Computed properties of CuMn2NbO6 (R3)

This crystal was built from MgMn2NbO6 (P1) by replacing Mg by Cu.

The geometry is from HSE06 (our DFT code, 420 eV cutoff) under symmetry constraints. Single-point runs followed with PBEsol+U (VASP; U = 4.5 eV on Mn d, U = 7 eV on Cu d). Values from r2SCAN (our DFT code) follow a separate relaxation.

Computing times, on virtual CPUs of a shared AMD EPYC server
Method | k-points | One run
HSE06 (our DFT code) | 3×3×3 | 61 s on 1 CPU
r2SCAN (our DFT code) | 6×7×6 | 2.4 min on 2 CPUs
PBEsol+U (VASP) | 6×7×6 | not given
r2SCAN+rVV10 (our DFT code) | 6×7×6 | 84 s on 2 CPUs
HSE12 (our DFT code) | 3×3×3 | 73 s on 1 CPU
One run is the wall time to compute the 10-atom cell from scratch, at fixed geometry with those k-points, plus any analysis of its bands, orbitals and charges, which differs between methods. Semilocal runs correct the energies, forces and stresses of HSE06 (our DFT code) and HSE12 (our DFT code) for a coarse k-mesh, and a single run's time leaves them out.

The formation energy's elemental references include antiferromagnetic fcc Mn. The HSE06 k-mesh is coarse, which can put its gap about 0.05 eV off. Bulk CuMn2NbO6 was computed with one antiparallel order, which can lower its symmetry. At its relaxed geometry under PBEsol, the parallel order ends about 95 meV per magnetic atom higher, and no other order was tried.

Property | HSE06 | r2SCAN | PBEsol+U
Band gap (eV) | 1.75 | 0.70 | 1.19
Formation energy (eV/atom) | −1.884 | −2.065 | n/a
Spin moment per atom (μB) | 0.20 | 0.20 | 0.20
Volume per atom (Å³) | 11.05 | 10.82 | n/a

The hybrid HSE12 in our DFT code disagrees on the band gap, giving 2.25 eV. PBEsol+DMFT in the program w2dynamics has no result, as it moved more charge than its fixed density allows.

At 0 K, PBEsol in our DFT code finds no imaginary vibration at the zone centre, though the machine-learned potential CHGNet 0.3.0 finds it unstable, with imaginary vibration at the zone centre (down to 311i cm⁻¹).

The crystal is trigonal (R3). Its primitive cell in POSCAR format:
CuMn2NbO6
1.0
5.0915 0.0684 -0.0644
2.4881 4.4423 0.0876
0.0255 2.8059 4.9991
O Cu Mn Nb
6 1 2 1
Direct
0.1446 0.0421 0.3645
0.3346 0.1126 0.801
0.4362 0.4286 0.3645
0.5621 0.5041 0.801
0.8226 0.7506 0.3645
0.9431 0.7316 0.801
0.9749 0.0596 0.8857
0.2148 0.5798 0.6054
0.7254 0.5586 0.1372
0.5207 0.9679 0.5233